Relaxed structures: MnAu2Ag6

A uniaxial stress strained MnAu2Ag6 along [100]. Positive strain is tensile. Indices refer to the conventional cell of the ordered crystal (P-1). The atoms and the rest of the lattice relaxed, so that the only stress is the imposed one.

MnAu2Ag6 (P-1), -2% uniaxial strain along [100], spin-polarized, relaxed in PBEsol:
{"group": "P-1", "cell": {"a": 3.917, "b": 6.408, "c": 6.517, "alpha": 107.83, "beta": 107.37, "gamma": 90.06}, "sites": [["Ag", "2i", 0.1109, 0.6676, 0.2219], ["Ag", "2i", 0.2223, 0.333, 0.4447], ["Ag", "2i", 0.3335, 0.9985, 0.6673], ["Au", "2i", 0.4472, 0.6785, 0.8945], ["Mn", "1a", 0, 0, 0]]}

MnAu2Ag6 (P-1), -1% uniaxial strain along [100], spin-polarized, relaxed in PBEsol:
{"group": "P-1", "cell": {"a": 3.957, "b": 6.377, "c": 6.498, "alpha": 107.82, "beta": 107.59, "gamma": 90.07}, "sites": [["Ag", "2i", 0.1109, 0.668, 0.2218], ["Ag", "2i", 0.2223, 0.333, 0.4445], ["Ag", "2i", 0.3333, 0.9982, 0.667], ["Au", "2i", 0.4471, 0.678, 0.8943], ["Mn", "1a", 0, 0, 0]]}

MnAu2Ag6 (P-1), +1% uniaxial strain along [100], spin-polarized, relaxed in PBEsol:
{"group": "P-1", "cell": {"a": 4.037, "b": 6.313, "c": 6.474, "alpha": 107.87, "beta": 108.0, "gamma": 90.07}, "sites": [["Ag", "2i", 0.1107, 0.6686, 0.2214], ["Ag", "2i", 0.2221, 0.3329, 0.4442], ["Ag", "2i", 0.333, 0.9978, 0.6664], ["Au", "2i", 0.4469, 0.677, 0.894], ["Mn", "1a", 0, 0, 0]]}

MnAu2Ag6 (P-1), +2% uniaxial strain along [100], spin-polarized, relaxed in PBEsol:
{"group": "P-1", "cell": {"a": 4.077, "b": 6.277, "c": 6.47, "alpha": 107.95, "beta": 108.14, "gamma": 90.07}, "sites": [["Ag", "2i", 0.1106, 0.6688, 0.2213], ["Ag", "2i", 0.2221, 0.3329, 0.444], ["Ag", "2i", 0.3328, 0.9976, 0.6661], ["Au", "2i", 0.4469, 0.6766, 0.8939], ["Mn", "1a", 0, 0, 0]]}

MnAu2Ag6 (P-1), +2% uniaxial strain along [100], other dimensions held, spin-polarized, relaxed in PBEsol:
{"group": "P-1", "cell": {"a": 4.077, "b": 6.347, "c": 6.495, "alpha": 107.79, "beta": 108.14, "gamma": 90.08}, "sites": [["Ag", "2i", 0.1106, 0.6685, 0.2212], ["Ag", "2i", 0.2222, 0.3331, 0.4442], ["Ag", "2i", 0.3329, 0.9976, 0.6663], ["Au", "2i", 0.447, 0.6771, 0.8942], ["Mn", "1a", 0, 0, 0]]}
